Computed properties of HfNb3S8 (C2/m)

HfNb3S8 was derived from NbS2 (P-3m1) by replacing 25% of the Nb by W in an ordered pattern, then replacing W by Hf.

How was it computed?
The geometry is from r2SCAN+D3(BJ) (our DFT code, 500 eV cutoff) under symmetry constraints. Single-point runs followed with the hybrid HISS (our DFT code). Values from rVV10 (our DFT code) follow a separate relaxation.

Computing times, on virtual CPUs of a shared AMD EPYC server
Method | k-points | One run
r2SCAN+D3(BJ) (our DFT code) | 6×6×6 | 81 s on 1 CPU
rVV10 (our DFT code) | 6×6×6 | 1.7 min on 1 CPU
r2SCAN (our DFT code) | 6×6×6 | 83 s on 1 CPU
HISS (our DFT code) | 6×6×6 | 64 s on 8 CPUs
One run is the wall time to compute the 12-atom cell from scratch, at fixed geometry with those k-points, plus any analysis of its bands, orbitals and charges, which differs between methods.

The formation energy's elemental references include the S8 molecule. HISS tends to make a metal's bands too wide and its moments too large, so a GGA is often nearer to measurement. HISS is a doubly range-separated hybrid on PBE, with exact exchange only at middle range. The density of states is a broadened average over interpolated bands, and can be 20% or more from the value at the Fermi level itself.

Where are the atoms?
data_HfNb3S8
_symmetry_space_group_name_H-M 'C2/m'
_symmetry_Int_Tables_number 12
_cell_length_a 11.777
_cell_length_b 6.858
_cell_length_c 8.364
_cell_angle_alpha 90
_cell_angle_beta 134.73
_cell_angle_gamma 90
loop_
_atom_site_label
_atom_site_fract_x
_atom_site_fract_y
_atom_site_fract_z
S1 0.0407 0 0.3381
S2 0.5391 0 0.3334
S3 0.2128 0.2535 0.1691
Hf1 0 0 0
Nb1 0 0.5 0
Nb2 0.25 0.25 0.5

What does the calculation predict?
Method | Formation energy (eV/atom) | Volume per atom (Å³) | Bulk modulus (GPa) | Density of states within 0.4 eV of E_F (states/eV per atom)
r2SCAN+D3(BJ) | −1.383 | 20.00 | n/a | 0.49
HISS | n/a | n/a | n/a | 0.33
rVV10 | −1.257 | 20.55 | 45 | 0.54

It has no band gap in r2SCAN+D3(BJ), and the states at the Fermi level are mainly Nb d and S p. It has none in HISS either. Local-orbital LDA in the program SIESTA disagrees on the volume per atom, giving 18.23 Å³.

What is known of its stability?
At 0 K, r2SCAN+D3(BJ) finds no imaginary vibration at the zone centre.